Relaxed structures: Zn3STe2

The amount of Sb in Zn3STe2 was varied, by putting it in place of one S atom (site 2 of 2) in cells of 36 and 24 atoms. In each cell the atoms and the lattice relaxed.

Sb substituting for S (site 2 of 2) in Zn3STe2 (P3m1), 16.7% Sb, relaxed in PBEsol (GPAW):
{"group": "P31m", "cell": {"a": 7.143, "c": 20.562}, "sites": [["S", "1a", 0, 0, 0.2978], ["S", "2b", "1/3", "2/3", 0.2942], ["S", "2b", "1/3", "2/3", 0.6204], ["Sb", "1a", 0, 0, 0.6217], ["Te", "1a", 0, 0, 0.9547], ["Te", "2b", "1/3", "2/3", 0.9611], ["Te", "3c", 0, 0.6582, 0.7831], ["Te", "3c", 0, 0.661, 0.4535], ["Te", "3c", 0, 0.6695, 0.1338], ["Zn", "1a", 0, 0, 0.1855], ["Zn", "1a", 0, 0, 0.4992], ["Zn", "1a", 0, 0, 0.8252], ["Zn", "2b", "1/3", "2/3", 0.1817], ["Zn", "2b", "1/3", "2/3", 0.5077], ["Zn", "2b", "1/3", "2/3", 0.8345], ["Zn", "3c", 0, 0.648, 0.6518], ["Zn", "3c", 0, 0.6624, 0.3261], ["Zn", "3c", 0, 0.6718, 0.0072]]}

Sb substituting for S (site 2 of 2) in Zn3STe2 (P3m1), 25% Sb, relaxed in PBEsol (GPAW):
24
Lattice="4.1353 0 0 -2.0676 3.5813 0 0 0 41.3234" pbc="T T T"
Te 2.068 1.194 2.554
Zn 0 0 3.564
S 0 0 5.868
Zn 2.068 1.194 6.506
Te 2.068 1.194 9.118
Zn 0 0 10.15
Sb 0 0 12.729
Zn 2.068 1.194 13.83
Te 2.068 1.194 16.441
Zn 0 0 17.424
Te 0 0 20.043
Zn 2.068 1.194 21.015
Te 2.068 1.194 23.626
Zn 0 0 24.616
S 0 0 26.937
Zn 2.068 1.194 27.547
Te 2.068 1.194 30.175
Zn 0 0 31.161
S 0 0 33.483
Zn 2.068 1.194 34.091
Te 2.068 1.194 36.72
Zn 0 0 37.693
Te 0 0 40.299
Zn 2.068 1.194 41.281
